Relaxed structures: Ge2SSe

Sheets with different numbers of (001) layers were taken from layered Ge2SSe, stacked as in the bulk. Indices refer to the conventional cell of the ordered crystal (P21/m). Each sheet stands free in vacuum, and its atoms and in-plane lattice relaxed.

Ge2SSe (P21/m), relaxed in rVV10:
{"group": "P2_1/m", "cell": {"a": 8.913, "b": 3.837, "c": 11.065, "beta": 90.14}, "sites": [["Ge", "2e", 0.0686, 0.25, 0.3673], ["Ge", "2e", 0.1772, 0.25, 0.8739], ["Ge", "2e", 0.3061, 0.75, 0.1259], ["Ge", "2e", 0.4391, 0.75, 0.6214], ["S", "2e", 0.0025, 0.25, 0.1481], ["S", "2e", 0.2485, 0.75, 0.3435], ["Se", "2e", 0.2415, 0.25, 0.6406], ["Se", "2e", 0.4961, 0.75, 0.8526]]}

A sheet of Ge2SSe (P21/m), 1 layer, relaxed in rVV10:
8
Lattice="8.703 0 0 0 3.886 0 0 0 15.7963" pbc="T T F"
Ge 2.634 2.914 6.534
Se 4.437 0.971 6.586
Ge 7.1 2.914 6.674
S 0.033 0.971 6.75
S 2.218 2.914 8.931
Ge 0.587 0.971 9.114
Ge 4.801 0.971 9.15
Se 6.599 2.914 9.209

A sheet of Ge2SSe (P21/m), 2 layers, relaxed in rVV10:
16
Lattice="8.834 0 0 0 3.8527 0 0 0 21.2806" pbc="T T F"
Ge 2.626 2.89 6.516
Se 4.417 0.963 6.648
Ge 7.195 2.89 6.593
S 8.814 0.963 6.766
S 2.183 2.89 8.916
Se 6.637 2.89 9.124
Ge 0.567 0.963 9.165
Ge 4.856 0.963 9.217
Ge 3.948 2.89 12.064
Ge 8.236 2.89 12.116
Se 2.167 0.963 12.156
S 6.62 0.963 12.364
S 8.824 2.89 14.514
Se 4.387 2.89 14.633
Ge 1.609 0.963 14.687
Ge 6.177 0.963 14.765
